Relaxed structures from a DFT study of interstitial Si in GeO2 (P3121)

They can include metastable forms and reference structures, such as a clean host or a free molecule. Learned potentials proposed many of the starting structures, and made any amorphous part.

A periodic cell (Ge24O48Si, charge +1, atomic moments summing to 0.8 μB), relaxed in r2SCAN:
73
Lattice="-4.9875 -8.6387 0 -9.9751 0 0 0 0 -11.3487" pbc="T T T"
Ge -5.072 -7.159 -10.851
O -9.105 -4.392 -10.908
O -1.587 -0.026 -10.924
O -6.51 -0.474 -10.683
O -3.688 -5.175 -10.283
O -5.898 -3.253 -10.297
Si -12.079 -5.617 -10.185
O -8.739 -7.081 -10.073
O -11.079 -2.498 -9.91
O -14.01 -8.052 -9.762
Ge -10.362 -4.119 -9.623
Ge -7.788 -8.451 -9.544
Ge -7.658 -0.433 -9.353
Ge -4.972 -4.351 -9.345
O -11.794 -6.741 -9.072
O -8.419 -1.999 -9.109
O -3.751 -1.225 -9.113
O -6.148 -5.603 -8.93
O -6.815 -8.173 -8.106
O -9.533 -4.147 -8.025
O -4.179 -3.771 -7.913
O -6.901 -0.235 -7.739
Ge -3.605 -2.142 -7.582
Ge -6.205 -6.644 -7.482
Ge -8.616 -2.718 -7.505
Ge -11.33 -7.228 -7.424
O -9.601 -7.058 -7.164
O -1.966 -2.455 -7.069
O -4.574 -6.9 -6.904
O -6.991 -2.939 -6.846
O -7.189 -5.883 -6.257
O -9.394 -1.679 -6.295
O -4.558 -1.429 -6.297
O -11.997 -6.128 -6.227
Ge -8.85 -6.217 -5.791
Ge -6.175 -1.851 -5.711
Ge -1.071 -1.795 -5.707
Ge -3.667 -6.163 -5.587
O -9.467 -4.659 -5.257
O -1.686 -0.192 -5.282
O -4.135 -4.526 -5.168
O -6.723 -0.246 -5.173
O -8.931 -7.268 -4.374
O -11.249 -2.794 -4.257
O -6.16 -2.774 -4.199
O -13.747 -7.166 -4.134
Ge -7.791 -8.533 -3.943
Ge -10.283 -4.181 -3.763
Ge -5.14 -4.125 -3.768
Ge -12.676 -8.511 -3.743
O -3.703 -1.329 -3.473
O -6.16 -5.527 -3.431
O -8.694 -1.255 -3.367
O -11.384 -5.418 -3.139
O -6.868 -8.138 -2.497
O -9.151 -3.84 -2.447
O -11.667 -8.142 -2.339
O -4.143 -3.839 -2.334
Ge -6.103 -6.618 -2.073
Ge -8.487 -2.285 -1.954
Ge -3.457 -2.25 -1.996
Ge -11.043 -6.577 -1.852
O -9.328 -6.71 -1.506
O -6.822 -2.544 -1.467
O -1.799 -2.454 -1.42
O -4.606 -7.126 -1.248
O -6.868 -5.84 -0.643
O -9.28 -1.456 -0.6
O -4.279 -1.486 -0.634
O -11.758 -6.088 -0.324
Ge -8.551 -5.966 -0.105
Ge -5.897 -1.928 -0.1
Ge -0.963 -1.668 -0.085

A periodic cell (Ge24O48Si, charge +3, net moment 1 μB), relaxed in DD-RSH-CAM:
73
Lattice="-4.9875 -8.6387 0 -9.9751 0 0 0 0 -11.3487" pbc="T T T"
Ge -1.24 -1.804 -11.324
O -4.456 -4.755 -10.999
O -6.901 -0.417 -10.931
O -9.294 -4.601 -10.804
O -1.687 -0.244 -10.807
O -8.815 -7.195 -9.986
O -13.709 -7.199 -9.947
O -6.277 -2.949 -9.949
O -11.273 -2.844 -9.748
Ge -5.187 -4.207 -9.554
Ge -12.675 -8.497 -9.522
Ge -7.718 -8.411 -9.509
Ge -10.018 -4.144 -9.332
O -3.502 -1.243 -9.066
O -8.598 -1.135 -8.825
O -6.144 -5.374 -8.747
O -11.12 -5.298 -8.739
O -3.856 -3.881 -8.486
Ge -2.701 -2.644 -8.532
O -11.607 -8.034 -8.254
O -6.782 -7.999 -8.119
O -8.97 -3.676 -8.076
Ge -11.006 -6.586 -7.605
Ge -6.221 -6.507 -7.51
Ge -8.242 -2.208 -7.54
O -1.858 -2.504 -7.051
O -9.431 -6.835 -7.002
O -6.616 -2.468 -7.033
O -4.655 -7.084 -6.824
O -11.97 -6.075 -6.253
O -9.088 -1.538 -6.161
O -7.025 -5.992 -6.092
O -4.064 -2.183 -5.789
Ge -9.991 -0.16 -5.737
Ge -13.506 -6.337 -5.647
Ge -8.664 -6.216 -5.589
Si -2.483 -2.297 -5.577
Ge -5.779 -2.118 -5.563
O -9.394 -4.75 -5.1
O -4.228 -4.989 -4.957
O -1.95 -0.813 -5.013
O -6.34 -0.597 -4.968
O -13.646 -7.845 -4.692
O -11.791 -3.315 -4.558
O -8.74 -7.377 -4.319
O -6.222 -3.228 -4.337
Ge -10.552 -4.328 -3.901
Ge -5.266 -4.47 -3.667
Ge -7.482 -0.242 -3.748
Ge -2.868 -0.03 -3.665
O -11.413 -5.708 -3.341
O -8.682 -1.353 -3.259
O -6.279 -5.748 -3.185
O -3.826 -1.339 -3.142
O -9.712 -3.738 -2.519
O -6.777 -8.276 -2.406
O -11.777 -8.182 -2.379
O -4.273 -3.948 -2.377
Ge -11.217 -6.627 -1.899
Ge -8.807 -2.425 -1.905
Ge -6.217 -6.759 -1.796
Ge -3.782 -2.419 -1.791
O -9.589 -6.745 -1.373
O -4.595 -7.011 -1.318
O -7.221 -2.717 -1.309
O -2.212 -2.601 -1.112
O -12.091 -6.006 -0.566
O -4.726 -1.74 -0.552
O -7.099 -6.066 -0.5
O -9.611 -1.784 -0.508
Ge -3.726 -6.257 -0.043
Ge -8.738 -6.147 -0.016
Ge -6.335 -1.972 -0.023

A periodic cell (Ge24O48Si, charge +3, atomic moments summing to 0.8 μB), relaxed in r2SCAN:
73
Lattice="-4.9875 -8.6387 0 -9.9751 0 0 0 0 -11.3487" pbc="T T T"
Ge -1.241 -1.794 -11.326
O -4.355 -4.601 -11.012
O -9.293 -4.541 -10.905
O -6.891 -0.285 -10.948
O -1.714 -0.192 -10.813
O -8.882 -7.152 -9.916
O -13.781 -7.119 -9.871
O -6.351 -2.868 -9.907
O -11.321 -2.866 -9.745
Ge -12.754 -8.496 -9.486
Ge -7.764 -8.418 -9.453
Ge -5.231 -4.171 -9.546
Ge -10.055 -4.204 -9.367
O -3.621 -1.265 -9.007
O -11.208 -5.415 -8.851
O -6.291 -5.417 -8.901
O -8.737 -1.204 -8.882
Ge -2.751 -2.677 -8.46
O -3.929 -3.958 -8.337
O -11.698 -8.157 -8.101
O -6.762 -8.071 -8.029
O -8.986 -3.82 -8.036
Ge -10.998 -6.64 -7.595
Ge -8.252 -2.281 -7.567
Ge -6.192 -6.477 -7.541
O -9.346 -6.879 -7.06
O -6.565 -2.563 -7.12
O -4.544 -7.025 -6.954
O -1.767 -2.546 -7.007
O -11.868 -5.99 -6.179
O -9.027 -1.601 -6.1
O -6.936 -5.931 -6.043
O -4.035 -2.101 -5.894
Ge -10.032 -0.169 -5.881
Ge -13.477 -6.286 -5.637
Ge -8.638 -6.167 -5.6
Ge -5.78 -2.07 -5.61
Si -2.457 -2.271 -5.544
O -9.383 -4.643 -5.155
O -4.26 -4.856 -5.063
O -6.374 -0.486 -5.079
O -1.889 -0.753 -5.018
O -13.76 -7.804 -4.652
O -11.848 -3.276 -4.433
O -8.805 -7.313 -4.262
O -6.294 -3.126 -4.293
Ge -10.565 -4.358 -3.875
Ge -7.547 -0.274 -3.78
Ge -5.321 -4.452 -3.693
Ge -7.857 -8.625 -3.628
O -11.462 -5.808 -3.394
O -6.336 -5.808 -3.257
O -8.792 -1.422 -3.322
O -3.88 -1.362 -3.224
O -9.678 -3.9 -2.413
O -11.781 -8.324 -2.323
O -6.749 -8.349 -2.305
O -4.293 -4.021 -2.335
Ge -11.175 -6.718 -1.9
Ge -8.798 -2.472 -1.891
Ge -6.159 -6.762 -1.777
Ge -3.771 -2.433 -1.804
O -4.469 -6.984 -1.368
O -9.477 -6.877 -1.439
O -7.127 -2.717 -1.377
O -2.119 -2.641 -1.221
O -11.949 -5.982 -0.499
O -4.629 -1.658 -0.491
O -7.002 -6.001 -0.432
O -9.541 -1.737 -0.449
Ge -8.708 -6.151 -0.032
Ge -3.654 -6.181 -0.02
Ge -6.312 -1.888 -0.037

A periodic cell (Ge24O48Si, charge +1, atomic moments summing to 0.9 μB), relaxed in r2SCAN:
73
Lattice="-4.9875 -8.6387 0 -9.9751 0 0 0 0 -11.3487" pbc="T T T"
Ge -3.71 -6.077 -11.178
Ge -6.209 -1.802 -11.245
O -8.378 -4.779 -11.073
O -4.739 -4.636 -10.886
O -6.957 -0.298 -10.747
Si -11.526 -5.323 -10.635
O -11.15 -3.719 -10.51
O -1.692 -0.812 -10.539
O -8.821 -7.527 -10.11
O -14.074 -7.29 -9.885
Ge -8.785 -3.487 -9.947
O -6.616 -2.929 -9.861
Ge -12.994 -8.569 -9.354
Ge -5.551 -4.316 -9.376
Ge -2.857 -0.157 -9.393
O -11.256 -5.852 -9.153
O -4.029 -1.371 -8.883
O -6.57 -5.635 -8.848
O -8.937 -1.347 -8.829
O -9.045 -3.918 -8.204
O -11.968 -8.257 -7.951
O -6.872 -8.314 -8.004
O -4.437 -3.989 -8.046
Ge -11.228 -6.698 -7.612
Ge -6.265 -6.746 -7.501
Ge -3.802 -2.438 -7.493
Ge -8.705 -2.385 -7.362
O -9.57 -6.947 -7.098
O -2.084 -2.607 -7.13
O -4.588 -6.968 -7.007
O -7.014 -2.506 -6.926
O -12.073 -5.831 -6.326
O -7.056 -6.053 -6.086
O -4.502 -1.765 -6.027
O -9.611 -1.703 -6.037
Ge -8.757 -6.226 -5.707
Ge -3.717 -6.163 -5.696
Ge -1.362 -1.877 -5.691
Ge -6.18 -1.862 -5.515
O -9.376 -4.608 -5.35
O -2.029 -0.322 -5.253
O -4.432 -4.633 -5.19
O -6.713 -0.247 -5.075
O -8.923 -7.222 -4.251
O -11.471 -2.957 -4.293
O -13.688 -7.111 -4.204
O -6.452 -2.961 -4.154
Ge -10.286 -4.185 -3.892
Ge -7.798 -8.504 -3.722
Ge -12.639 -8.41 -3.655
Ge -5.386 -4.31 -3.733
O -11.145 -5.588 -3.248
O -3.961 -1.1 -3.185
O -6.325 -5.668 -3.134
O -8.761 -1.039 -3.149
O -6.434 -8.378 -2.6
O -9.167 -3.818 -2.579
O -4.363 -3.854 -2.376
O -11.526 -8.134 -2.299
Ge -10.498 -6.731 -2.082
Ge -8.563 -2.299 -1.957
Ge -5.833 -6.861 -1.91
Ge -3.82 -2.27 -1.888
O -8.807 -7.108 -1.722
O -2.119 -2.599 -1.548
O -4.127 -6.805 -1.417
O -6.927 -2.494 -1.351
O -9.504 -1.895 -0.488
O -10.623 -6.061 -0.406
O -4.515 -1.663 -0.356
O -6.563 -6.686 -0.317
Ge -8.306 -6.496 -0.097
Ge -11.21 -2.192 -0.114
